Relaxed structures: Cu2InScO4

Films of Cu2InScO4 with (11-20) faces were cut to different thicknesses. Each has the bulk's composition, and bare surfaces. The in-plane lattice was held at the bulk's, and all atoms relaxed.

Cu2InScO4 (P-3m1), relaxed in r2SCAN+D3(BJ):
{"group": "P-3m1", "cell": {"a": 3.245, "c": 11.446}, "sites": [["Cu", "2d", "1/3", "2/3", 0.2455], ["In", "1b", 0, 0, 0.5], ["O", "2d", "1/3", "2/3", 0.0872], ["O", "2d", "1/3", "2/3", 0.4053], ["Sc", "1a", 0, 0, 0]]}

The (11-20) surface of Cu2InScO4 (P-3m1), 4.9 Å film, relaxed in r2SCAN:
24
Lattice="11.4602 0 0 0 5.6462 0 0 0 16.2526" pbc="T T F"
O 6.796 1.107 6.498
O 4.664 4.539 6.498
O 10.431 1.112 6.603
Sc 0 2.823 6.645
In 5.73 2.823 6.556
O 1.029 4.534 6.603
Cu 8.622 1.196 6.664
Cu 2.838 4.451 6.664
Sc 0 0 8.126
In 5.73 0 8.126
O 4.616 1.824 8.126
O 1.016 1.893 8.126
Cu 2.817 1.996 8.126
Cu 8.643 3.65 8.126
O 6.845 3.823 8.126
O 10.444 3.753 8.126
O 10.431 1.112 9.65
Cu 8.622 1.196 9.589
Sc 0 2.823 9.608
O 1.029 4.534 9.65
Cu 2.838 4.451 9.589
In 5.73 2.823 9.697
O 6.796 1.107 9.755
O 4.664 4.539 9.755

The (11-20) surface of Cu2InScO4 (P-3m1), 4.9 Å film, relaxed in PBEsol:
24
Lattice="11.4107 0 0 0 5.6338 0 0 0 16.2526" pbc="T T F"
O 6.777 1.097 6.487
O 4.634 4.537 6.487
O 10.389 1.107 6.607
In 5.705 2.817 6.555
O 1.021 4.527 6.607
Cu 8.588 1.204 6.697
Sc 0 2.817 6.652
Cu 2.822 4.43 6.697
Sc 0 0 8.126
In 5.705 0 8.126
O 4.586 1.823 8.126
O 1.006 1.89 8.126
Cu 2.797 2.031 8.126
Cu 8.614 3.603 8.126
O 10.405 3.744 8.126
O 6.824 3.811 8.126
O 10.389 1.107 9.645
Cu 8.588 1.204 9.555
Sc 0 2.817 9.601
Cu 2.822 4.43 9.555
O 1.021 4.527 9.645
In 5.705 2.817 9.698
O 6.777 1.097 9.766
O 4.634 4.537 9.766

The (11-20) surface of Cu2InScO4 (P-3m1), 4.9 Å film, relaxed in r2SCAN+D3(BJ):
24
Lattice="11.4455 0 0 0 5.6198 0 0 0 16.2526" pbc="T T F"
O 6.787 1.095 6.495
O 4.658 4.525 6.495
O 10.417 1.101 6.601
Sc 0 2.81 6.642
In 5.723 2.81 6.552
O 1.029 4.519 6.601
Cu 8.61 1.183 6.666
Cu 2.835 4.437 6.666
Sc 0 0 8.126
In 5.723 0 8.126
O 4.61 1.82 8.126
O 1.014 1.886 8.126
Cu 2.813 1.984 8.126
Cu 8.633 3.635 8.126
O 10.431 3.734 8.126
O 6.835 3.8 8.126
Cu 8.61 1.183 9.587
Sc 0 2.81 9.61
Cu 2.835 4.437 9.587
O 10.417 1.101 9.652
In 5.723 2.81 9.701
O 1.029 4.519 9.652
O 6.787 1.095 9.758
O 4.658 4.525 9.758

The (11-20) surface of Cu2InScO4 (P-3m1), 6.5 Å film, relaxed in r2SCAN:
32
Lattice="11.4602 0 0 0 5.6462 0 0 0 17.879" pbc="T T F"
O 6.788 1.113 6.43
O 4.672 4.533 6.43
O 10.416 1.12 6.583
Cu 8.607 1.188 6.636
In 5.73 2.823 6.641
O 1.044 4.526 6.583
Cu 2.853 4.458 6.636
Sc 0 2.823 6.791
Sc 0 0 7.933
In 5.73 0 7.967
O 4.644 1.847 8.202
O 1.014 1.859 8.186
O 6.817 3.799 8.202
O 10.446 3.787 8.186
Cu 2.824 1.889 8.268
Cu 8.636 3.757 8.268
Cu 8.636 0.934 9.611
Cu 2.824 4.712 9.611
O 6.817 0.976 9.677
O 10.446 0.964 9.693
O 1.014 4.682 9.693
O 4.644 4.67 9.677
Sc 0 2.823 9.946
In 5.73 2.823 9.912
Sc 0 0 11.088
In 5.73 0 11.238
Cu 2.853 1.635 11.243
Cu 8.607 4.011 11.243
O 1.044 1.703 11.296
O 10.416 3.943 11.296
O 4.672 1.71 11.449
O 6.788 3.936 11.449

The (11-20) surface of Cu2InScO4 (P-3m1), 6.5 Å film, relaxed in PBEsol:
32
Lattice="11.4107 0 0 0 5.6338 0 0 0 17.879" pbc="T T F"
O 6.769 1.105 6.417
O 4.642 4.529 6.417
O 10.373 1.118 6.59
In 5.705 2.817 6.643
O 1.038 4.516 6.59
Cu 8.573 1.197 6.676
Cu 2.838 4.436 6.676
Sc 0 2.817 6.806
Sc 0 0 7.934
In 5.705 0 7.965
O 4.615 1.845 8.206
O 1.005 1.854 8.194
O 6.795 3.789 8.206
O 10.406 3.78 8.194
Cu 2.805 1.893 8.297
Cu 8.606 3.741 8.297
Cu 8.606 0.924 9.582
Cu 2.805 4.71 9.582
O 6.795 0.972 9.673
O 10.406 0.963 9.685
O 1.005 4.671 9.685
O 4.615 4.662 9.673
Sc 0 2.817 9.945
In 5.705 2.817 9.914
Sc 0 0 11.073
In 5.705 0 11.236
Cu 2.838 1.62 11.203
Cu 8.573 4.014 11.203
O 1.038 1.699 11.289
O 10.373 3.935 11.289
O 4.642 1.712 11.462
O 6.769 3.922 11.462

The (11-20) surface of Cu2InScO4 (P-3m1), 6.5 Å film, relaxed in r2SCAN+D3(BJ):
32
Lattice="11.4455 0 0 0 5.6198 0 0 0 17.879" pbc="T T F"
O 6.779 1.102 6.429
O 4.666 4.518 6.429
O 10.402 1.11 6.584
Cu 8.595 1.178 6.647
In 5.723 2.81 6.636
Cu 2.85 4.442 6.647
O 1.044 4.51 6.584
Sc 0 2.81 6.786
Sc 0 0 7.94
In 5.723 0 7.972
O 4.637 1.842 8.201
O 1.013 1.853 8.186
O 6.808 3.777 8.201
O 10.433 3.766 8.186
Cu 2.82 1.883 8.273
Cu 8.625 3.737 8.273
Cu 8.625 0.927 9.606
Cu 2.82 4.693 9.606
O 6.808 0.967 9.678
O 10.433 0.956 9.693
O 1.013 4.663 9.693
O 4.637 4.652 9.678
Sc 0 2.81 9.939
In 5.723 2.81 9.907
Sc 0 0 11.093
In 5.723 0 11.243
Cu 2.85 1.632 11.232
Cu 8.595 3.987 11.232
O 1.044 1.7 11.295
O 10.402 3.92 11.295
O 4.666 1.708 11.45
O 6.779 3.912 11.45

The (11-20) surface of Cu2InScO4 (P-3m1), 8.1 Å film, relaxed in r2SCAN:
40
Lattice="11.4602 0 0 0 5.6462 0 0 0 19.5053" pbc="T T F"
O 6.79 1.104 6.452
O 4.67 4.543 6.452
O 10.414 1.115 6.627
Cu 8.608 1.189 6.65
In 5.73 2.823 6.559
O 1.046 4.531 6.627
Cu 2.852 4.457 6.65
Sc 0 2.823 6.717
In 5.73 0 8.034
Sc 0 0 8.053
O 4.637 1.854 8.133
O 6.823 3.792 8.133
O 1.018 1.881 8.151
Cu 2.825 1.938 8.213
Cu 8.635 3.708 8.213
O 10.442 3.765 8.151
O 6.796 0.937 9.753
O 10.469 0.946 9.753
Cu 8.642 0.974 9.753
Sc 0 2.823 9.753
In 5.73 2.823 9.753
O 0.991 4.7 9.753
Cu 2.818 4.672 9.753
O 4.664 4.709 9.753
Cu 2.825 1.938 11.292
Cu 8.635 3.708 11.292
O 1.018 1.881 11.354
O 4.637 1.854 11.373
O 6.823 3.792 11.373
O 10.442 3.765 11.354
Sc 0 0 11.453
In 5.73 0 11.472
Sc 0 2.823 12.789
O 10.414 1.115 12.878
Cu 8.608 1.189 12.856
In 5.73 2.823 12.946
O 1.046 4.531 12.878
Cu 2.852 4.457 12.856
O 6.79 1.104 13.054
O 4.67 4.543 13.054

The (11-20) surface of Cu2InScO4 (P-3m1), 8.1 Å film, relaxed in PBEsol:
40
Lattice="11.4107 0 0 0 5.6338 0 0 0 19.5053" pbc="T T F"
O 6.77 1.093 6.44
O 4.641 4.541 6.44
O 10.369 1.112 6.642
In 5.705 2.817 6.559
O 1.041 4.521 6.642
Cu 8.571 1.202 6.691
Sc 0 2.817 6.732
Cu 2.839 4.432 6.691
In 5.705 0 8.033
Sc 0 0 8.06
O 4.608 1.852 8.133
O 6.803 3.782 8.133
O 1.009 1.876 8.158
Cu 2.805 1.967 8.243
Cu 8.605 3.667 8.243
O 10.402 3.758 8.158
O 6.775 0.934 9.753
O 10.43 0.943 9.753
Cu 8.612 0.996 9.753
Sc 0 2.817 9.753
In 5.705 2.817 9.753
Cu 2.799 4.638 9.753
O 0.981 4.691 9.753
O 4.635 4.699 9.753
O 1.009 1.876 11.347
Cu 2.805 1.967 11.262
Cu 8.605 3.667 11.262
O 10.402 3.758 11.347
Sc 0 0 11.446
O 4.608 1.852 11.372
O 6.803 3.782 11.372
In 5.705 0 11.472
Cu 8.571 1.202 12.814
Sc 0 2.817 12.773
Cu 2.839 4.432 12.814
O 10.369 1.112 12.863
In 5.705 2.817 12.946
O 1.041 4.521 12.863
O 6.77 1.093 13.066
O 4.641 4.541 13.066

The (11-20) surface of Cu2InScO4 (P-3m1), 8.1 Å film, relaxed in r2SCAN+D3(BJ):
40
Lattice="11.4455 0 0 0 5.6198 0 0 0 19.5053" pbc="T T F"
O 6.781 1.092 6.453
O 4.664 4.527 6.453
O 10.4 1.105 6.631
In 5.723 2.81 6.559
O 1.046 4.514 6.631
Cu 8.596 1.179 6.665
Sc 0 2.81 6.718
Cu 2.85 4.441 6.665
In 5.723 0 8.038
Sc 0 0 8.058
O 4.63 1.848 8.136
O 6.815 3.772 8.136
O 1.017 1.873 8.155
Cu 2.821 1.928 8.229
Cu 8.625 3.692 8.229
O 10.429 3.746 8.155
O 6.789 0.93 9.753
O 10.455 0.94 9.753
Cu 8.631 0.967 9.753
Sc 0 2.81 9.753
In 5.723 2.81 9.753
O 0.991 4.68 9.753
Cu 2.815 4.653 9.753
O 4.656 4.69 9.753
Cu 2.821 1.928 11.276
Cu 8.625 3.692 11.276
Sc 0 0 11.447
O 4.63 1.848 11.37
O 1.017 1.873 11.351
O 10.429 3.746 11.351
O 6.815 3.772 11.37
In 5.723 0 11.467
Cu 8.596 1.179 12.841
Sc 0 2.81 12.788
Cu 2.85 4.441 12.841
O 10.4 1.105 12.875
In 5.723 2.81 12.946
O 1.046 4.514 12.875
O 6.781 1.092 13.052
O 4.664 4.527 13.052
